Relaxed structures: SrCdSbBr

One point defect at a time was put into SrCdSbBr: Cd interstitial; H interstitial. The perfect cell has 32 atoms. Its lattice was held, and the atoms relaxed.

SrCdSbBr (R-3m), relaxed in r2SCAN+D3(BJ) (VASP):
{"group": "R-3m", "cell": {"a": 4.734, "c": 39.463}, "sites": [["Br", "6c", 0, 0, 0.1984], ["Cd", "6c", 0, 0, 0.3074], ["Sb", "6c", 0, 0, 0.3828], ["Sr", "6c", 0, 0, 0.0999]]}

SrCdSbBr (R-3m), relaxed in rev-vdW-DF2 (VASP):
{"group": "R-3m", "cell": {"a": 4.757, "c": 39.253}, "sites": [["Br", "6c", 0, 0, 0.198], ["Cd", "6c", 0, 0, 0.3072], ["Sb", "6c", 0, 0, 0.3836], ["Sr", "6c", 0, 0, 0.1005]]}

A neutral Cd interstitial in SrCdSbBr (R-3m), 32-atom cell, relaxed in r2SCAN+D3(BJ) (VASP) (doubtful: the result may have an error that comes from the set-up or the analysis):
{"group": "C2/m", "cell": {"a": 16.399, "b": 9.468, "c": 14.245, "beta": 112.57}, "sites": [["Br", "4i", 0.198, 0, 0.594], ["Br", "4i", 0.2009, 0.5, 0.5959], ["Br", "8j", 0.0526, 0.2465, 0.4041], ["Cd", "2a", 0, 0, 0], ["Cd", "4i", 0.1911, 0.5, 0.0731], ["Cd", "4i", 0.1997, 0, 0.0841], ["Cd", "8j", 0.0577, 0.2575, 0.9158], ["Sb", "4i", 0.115, 0.5, 0.8448], ["Sb", "4i", 0.1215, 0, 0.8551], ["Sb", "8j", 0.1332, 0.2547, 0.1449], ["Sr", "4i", 0.0971, 0, 0.2912], ["Sr", "4i", 0.1019, 0.5, 0.3024], ["Sr", "8j", 0.1497, 0.2484, 0.6975]]}

A neutral Cd interstitial in SrCdSbBr (R-3m), 32-atom cell, relaxed in rev-vdW-DF2 (VASP) (doubtful: the result may have an error that comes from the set-up or the analysis):
33
Lattice="-4.7573 8.2398 0 -4.7573 -8.2398 0 0 5.4932 13.0843" pbc="T T T"
Cd -4.83 0.042 0.031
Cd -4.829 5.535 0.963
Cd -4.829 -2.79 1.148
Cd -7.282 1.458 1.147
Cd -2.377 1.457 1.148
Sb -7.261 -1.362 1.946
Sb -2.397 -1.363 1.948
Sb -4.83 2.849 1.946
Sb -4.829 -5.452 2.112
Sr -4.829 0.042 3.833
Sr -7.194 4.169 4.021
Sr -2.465 4.17 4.019
Sr -4.829 8.265 4.021
Br -4.83 -2.656 5.337
Br -7.165 1.39 5.336
Br -2.493 1.391 5.337
Br -4.829 5.535 5.351
Br -4.83 0.042 7.796
Br -7.165 4.185 7.81
Br -2.493 4.186 7.81
Br -4.829 8.232 7.81
Sr -4.829 -2.689 9.126
Sr -7.194 1.407 9.128
Sr -2.465 1.407 9.126
Sr -4.829 5.535 9.313
Sb -4.83 11.029 11.034
Sb -4.829 2.727 11.2
Sb -7.261 6.939 11.199
Sb -2.398 6.938 11.2
Cd -7.282 4.119 11.998
Cd -2.377 4.119 12
Cd -4.829 8.367 11.998
Cd -4.83 0.042 12.183

A neutral H interstitial in SrCdSbBr (R-3m), 32-atom cell, spin-polarized, relaxed in r2SCAN+D3(BJ) (VASP):
33
Lattice="-4.734 8.1995 0 -4.734 -8.1995 0 0 5.4663 13.1545" pbc="T T T"
Cd -4.825 -2.681 0.947
Cd -7.173 1.386 0.947
Cd -4.787 5.519 0.947
Cd -2.439 1.408 1.23
Sb -4.768 -5.403 1.909
Sb -2.439 -1.369 1.91
Sb -7.173 -1.325 1.924
Sb -4.843 2.796 1.909
Sr -4.822 0.032 3.902
Sr -2.439 4.16 3.902
Sr -4.79 8.232 3.902
Sr -7.173 4.141 3.999
Br -2.439 1.408 5.159
Br -4.83 -2.677 5.326
Br -7.173 1.38 5.326
Br -4.781 5.522 5.326
Br -4.668 0.121 7.729
Br -2.439 3.981 7.729
Br -4.944 8.32 7.729
Br -7.173 4.141 7.837
Sr -4.926 -2.622 9.054
Sr -7.173 1.268 9.055
Sr -4.685 5.577 9.054
H -2.439 6.873 9.154
Sr -2.439 1.408 9.295
Sb -4.842 2.796 11.128
Sb -7.173 6.832 11.128
Sb -4.77 10.995 11.128
Sb -2.439 6.875 11.378
Cd -4.745 0.076 12.074
Cd -7.173 4.141 12.091
Cd -2.439 4.072 12.074
Cd -4.866 8.276 12.074

A neutral H interstitial in SrCdSbBr (R-3m), 32-atom cell, spin-polarized, relaxed in rev-vdW-DF2 (VASP):
33
Lattice="-4.7573 8.2398 0 -4.7573 -8.2398 0 0 5.4932 13.0843" pbc="T T T"
Cd -4.854 -2.69 0.939
Cd -7.208 1.386 0.939
Cd -4.804 5.55 0.939
Cd -2.451 1.416 1.274
Sb -4.782 -5.424 1.906
Sb -2.451 -1.386 1.906
Sb -7.208 -1.331 1.945
Sb -4.877 2.816 1.906
Sr -4.842 0.035 3.887
Sr -2.451 4.176 3.887
Sr -4.817 8.275 3.887
Sr -7.208 4.162 4.006
Br -2.451 1.415 5.15
Br -4.86 -2.687 5.304
Br -7.208 1.38 5.304
Br -4.798 5.553 5.304
Br -4.704 0.114 7.679
Br -2.451 4.016 7.679
Br -4.955 8.354 7.679
Br -7.208 4.162 7.771
Sr -4.944 -2.639 8.999
Sr -7.208 1.283 8.999
Sr -4.715 5.6 8.999
Sr -2.451 1.414 9.223
H -2.451 6.909 9.19
Sb -4.874 2.813 11.029
Sb -7.208 6.855 11.029
Sb -4.784 11.053 11.029
Sb -2.451 6.908 11.342
Cd -4.756 0.083 11.983
Cd -2.451 4.076 11.982
Cd -7.208 4.16 12.035
Cd -4.903 8.323 11.983
